Relaxed structures: BaAg2AlSe4

In BaAg2AlSe4, every Ba atom was replaced by Ca, Sr or Pb. Each began in the structure of BaAg2AlSe4, and the atoms and the lattice relaxed within its symmetry.

BaAg2AlSe4 (I222), relaxed in r2SCAN-L (VASP):
{"group": "I222", "cell": {"a": 7.08, "b": 7.226, "c": 8.138}, "sites": [["Ag", "4i", 0, 0, 0.3049], ["Al", "2d", 0, 0.5, 0], ["Ba", "2b", 0, 0.5, 0.5], ["Se", "8k", 0.1953, 0.3031, 0.1631]]}

CaAg2AlSe4 (I222), relaxed in r2SCAN (VASP):
{"group": "I222", "cell": {"a": 7.172, "b": 7.186, "c": 7.42}, "sites": [["Ag", "4i", 0, 0, 0.259], ["Al", "2d", 0, 0.5, 0], ["Ca", "2b", 0, 0.5, 0.5], ["Se", "8k", 0.1917, 0.3086, 0.1891]]}

PbAg2AlSe4 (I222), relaxed in r2SCAN (VASP):
{"group": "I222", "cell": {"a": 7.061, "b": 7.148, "c": 7.746}, "sites": [["Ag", "4i", 0, 0, 0.3], ["Al", "2d", 0, 0.5, 0], ["Pb", "2b", 0, 0.5, 0.5], ["Se", "8k", 0.1963, 0.3025, 0.1733]]}

PbAg2AlSe4 (I222), relaxed in r2SCAN-L (VASP):
{"group": "I222", "cell": {"a": 7.11, "b": 7.19, "c": 7.724}, "sites": [["Ag", "4i", 0, 0, 0.2971], ["Al", "2d", 0, 0.5, 0], ["Pb", "2b", 0, 0.5, 0.5], ["Se", "8k", 0.195, 0.3037, 0.1739]]}

CaAg2AlSe4 (I222), held on the lattice of BaAg2AlSe4, relaxed in PBEsol (GPAW):
{"group": "I222", "cell": {"a": 6.968, "b": 7.124, "c": 8.055}, "sites": [["Ag", "4i", 0, 0, 0.3146], ["Al", "2d", 0, 0.5, 0], ["Ca", "2b", 0, 0.5, 0.5], ["Se", "8k", 0.1981, 0.2993, 0.172]]}

CaAg2AlSe4 (I222), held on the lattice of BaAg2AlSe4, relaxed in r2SCAN (VASP):
{"group": "I222", "cell": {"a": 7.043, "b": 7.213, "c": 8.171}, "sites": [["Ag", "4i", 0, 0, 0.312], ["Al", "2d", 0, 0.5, 0], ["Ca", "2b", 0, 0.5, 0.5], ["Se", "8k", 0.1963, 0.3034, 0.1684]]}
